Relaxed structures: SnPbGe2

Films of SnPbGe2 with (11-20) faces were cut to different thicknesses. Each has the bulk's composition, and bare surfaces. Indices refer to the conventional cell of the ordered crystal (R3m). On the cubic axes of the simpler crystal in which Pb and Sn aren't told apart, (11-20) is of the type {110}. The in-plane lattice was held at the bulk's, and all atoms relaxed.

SnPbGe2 (R3m), relaxed in PBE (GPAW):
{"group": "R3m", "cell": {"a": 4.466, "c": 21.88}, "sites": [["Ge", "3a", 0, 0, 0.3729], ["Ge", "3a", 0, 0, 0.8771], ["Pb", "3a", 0, 0, 0.4999], ["Sn", "3a", 0, 0, 0.0001]]}

The (11-20) surface of SnPbGe2 (R3m), 4.5 Å film, relaxed in PBE (GPAW):
8
Lattice="7.7358 -0.0043 0 -2.5747 7.295 0 0 0 15.2355" pbc="T T F"
Ge 1.05 4.656 6.119
Ge 6.282 1.097 6.218
Sn -1.072 3.531 7.331
Pb 1.485 7.122 7.319
Pb 2.772 3.474 7.917
Sn -2.359 7.178 7.905
Ge 4.994 4.745 9.018
Ge 2.337 1.009 9.117

The (11-20) surface of SnPbGe2 (R3m), 6.7 Å film, relaxed in PBE (GPAW):
12
Lattice="7.7358 -0.0043 0 -2.5747 7.295 0 0 0 17.4711" pbc="T T F"
Ge 1.354 4.419 6.089
Ge 6.566 0.912 6.163
Pb 1.477 7.123 6.904
Sn -1.025 3.501 7.033
Sn 7.268 0.323 8.736
Ge 2.291 0.991 8.736
Pb 2.205 3.924 8.736
Ge 5.036 4.772 8.736
Sn -1.025 3.501 10.438
Pb 1.477 7.123 10.567
Ge 6.566 0.912 11.308
Ge 1.354 4.419 11.382

The (11-20) surface of SnPbGe2 (R3m), 8.9 Å film, relaxed in PBE (GPAW):
16
Lattice="7.7358 -0.0043 0 -2.5747 7.295 0 0 0 19.7066" pbc="T T F"
Ge 1.282 4.468 6.053
Ge 6.566 0.92 6.221
Pb 1.536 7.091 6.961
Sn -1.025 3.497 7.055
Pb 2.409 3.75 8.59
Sn 7.562 0.133 8.666
Ge 2.411 0.959 8.78
Ge 5.059 4.695 8.775
Ge 6.346 1.047 10.931
Ge 1.123 4.606 10.927
Sn 6.275 3.781 11.041
Pb 3.696 0.102 11.117
Pb 2.823 3.444 12.746
Sn -2.312 7.145 12.651
Ge 5.279 4.567 13.486
Ge 2.569 0.82 13.653
